Relaxed structures: La3IrO7

In La3IrO7, a fraction x of the Ir atoms was replaced by Rh. Every composition used one cell of 22 atoms with 2 of these sites, and the atoms and the lattice relaxed.

La3IrO7 (Cmcm), spin-polarized, relaxed in PBEsol (our DFT code):
{"group": "Cmcm", "cell": {"a": 11.132, "b": 7.406, "c": 7.566}, "sites": [["Ir", "4b", 0, 0.5, 0], ["La", "4a", 0, 0, 0], ["La", "8g", 0.2217, 0.3142, 0.25], ["O", "4c", 0, 0.4163, 0.25], ["O", "8g", 0.1297, 0.0314, 0.25], ["O", "16h", 0.1248, 0.3159, 0.5414]]}

La3IrO7 (Cmcm), spin-polarized, relaxed in N12 (VASP):
{"group": "Cmcm", "cell": {"a": 11.073, "b": 7.448, "c": 7.587}, "sites": [["Ir", "4b", 0, 0.5, 0], ["La", "4a", 0, 0, 0], ["La", "8g", 0.2227, 0.3089, 0.25], ["O", "4c", 0, 0.4178, 0.25], ["O", "8g", 0.1303, 0.0286, 0.25], ["O", "16h", 0.1247, 0.316, 0.5389]]}

La3IrO7 (Cmcm), spin-polarized, relaxed in HSE06 (our DFT code):
{"group": "Cmcm", "cell": {"a": 11.19, "b": 7.478, "c": 7.6}, "sites": [["Ir", "4b", 0, 0.5, 0], ["La", "4a", 0, 0, 0], ["La", "8g", 0.2209, 0.311, 0.25], ["O", "4c", 0, 0.4121, 0.25], ["O", "8g", 0.1305, 0.028, 0.25], ["O", "16h", 0.1243, 0.3212, 0.5398]]}

La6IrRhO14 (C2/m), spin-polarized, relaxed in N12 (VASP) (doubtful):
{"group": "C2/m", "cell": {"a": 7.411, "b": 11.092, "c": 7.552, "beta": 90.15}, "sites": [["Ir", "2d", 0, 0.5, 0.5], ["La", "2a", 0, 0, 0], ["La", "2c", 0, 0, 0.5], ["La", "8j", 0.1864, 0.2784, 0.2441], ["O", "4i", 0.081, 0.5, 0.2529], ["O", "8j", 0.0311, 0.1302, 0.7479], ["O", "8j", 0.1817, 0.3765, 0.5396], ["O", "8j", 0.1873, 0.3736, 0.9596], ["Rh", "2b", 0, 0.5, 0]]}

La6IrRhO14 (C2/m), spin-polarized, relaxed in r2SCAN (our DFT code) (doubtful):
{"group": "C2/m", "cell": {"a": 7.438, "b": 11.219, "c": 7.635, "beta": 90.05}, "sites": [["Ir", "2d", 0, 0.5, 0.5], ["La", "2a", 0, 0, 0], ["La", "2c", 0, 0, 0.5], ["La", "8j", 0.1824, 0.2802, 0.2436], ["O", "4i", 0.0834, 0.5, 0.255], ["O", "8j", 0.0324, 0.1301, 0.748], ["O", "8j", 0.1796, 0.3777, 0.5415], ["O", "8j", 0.1847, 0.3742, 0.9573], ["Rh", "2b", 0, 0.5, 0]]}

La6IrRhO14 (C2/m), spin-polarized, relaxed in HSE06 (our DFT code) (doubtful):
{"group": "C2/m", "cell": {"a": 7.47, "b": 11.139, "c": 7.636, "beta": 90.11}, "sites": [["Ir", "2d", 0, 0.5, 0.5], ["La", "2a", 0, 0, 0], ["La", "2c", 0, 0, 0.5], ["La", "8j", 0.1868, 0.2799, 0.7582], ["O", "4i", 0.0801, 0.5, 0.7441], ["O", "8j", 0.0298, 0.1308, 0.2528], ["O", "8j", 0.1774, 0.3791, 0.4611], ["O", "8j", 0.1853, 0.3747, 0.0398], ["Rh", "2b", 0, 0.5, 0]]}

La3RhO7 (Cmcm), spin-polarized, relaxed in r2SCAN (our DFT code):
{"group": "Cmcm", "cell": {"a": 11.255, "b": 7.386, "c": 7.603}, "sites": [["La", "4a", 0, 0, 0], ["La", "8g", 0.2175, 0.3218, 0.25], ["O", "4c", 0, 0.4096, 0.25], ["O", "8g", 0.13, 0.0328, 0.25], ["O", "16h", 0.1247, 0.3201, 0.5439], ["Rh", "4b", 0, 0.5, 0]]}

La3RhO7 (Cmcm), spin-polarized, relaxed in HSE06 (our DFT code):
{"group": "Cmcm", "cell": {"a": 11.181, "b": 7.414, "c": 7.589}, "sites": [["La", "4a", 0, 0, 0], ["La", "8g", 0.2178, 0.3173, 0.25], ["O", "4c", 0, 0.4139, 0.25], ["O", "8g", 0.1306, 0.0301, 0.25], ["O", "16h", 0.1237, 0.3214, 0.5409], ["Rh", "4b", 0, 0.5, 0]]}
